Relaxed structures: CdB2HfO6

Hydrostatic pressure was applied to CdB2HfO6. The atoms and the lattice relaxed at each pressure.

CdB2HfO6 (R-3), at 1.5 GPa, relaxed in PBEsol (Quantum ESPRESSO):
{"group": "R-3", "cell": {"a": 4.894, "c": 15.496}, "sites": [["B", "6c", 0, 0, 0.246], ["Cd", "3a", 0, 0, 0], ["Hf", "3b", 0, 0, 0.5], ["O", "18f", 0.0291, 0.7339, 0.2455]]}

CdB2HfO6 (R-3), at 3 GPa, relaxed in PBEsol (Quantum ESPRESSO):
{"group": "R-3", "cell": {"a": 4.886, "c": 15.389}, "sites": [["B", "6c", 0, 0, 0.2463], ["Cd", "3a", 0, 0, 0], ["Hf", "3b", 0, 0, 0.5], ["O", "18f", 0.0288, 0.7336, 0.2457]]}

CdB2HfO6 (R-3), at 4.5 GPa, relaxed in PBEsol (Quantum ESPRESSO):
{"group": "R-3", "cell": {"a": 4.878, "c": 15.287}, "sites": [["B", "6c", 0, 0, 0.2465], ["Cd", "3a", 0, 0, 0], ["Hf", "3b", 0, 0, 0.5], ["O", "18f", 0.0285, 0.7333, 0.246]]}

CdB2HfO6 (R-3), at 6 GPa, relaxed in PBEsol (Quantum ESPRESSO):
{"group": "R-3", "cell": {"a": 4.871, "c": 15.188}, "sites": [["B", "6c", 0, 0, 0.2468], ["Cd", "3a", 0, 0, 0], ["Hf", "3b", 0, 0, 0.5], ["O", "18f", 0.0283, 0.2952, 0.2462]]}
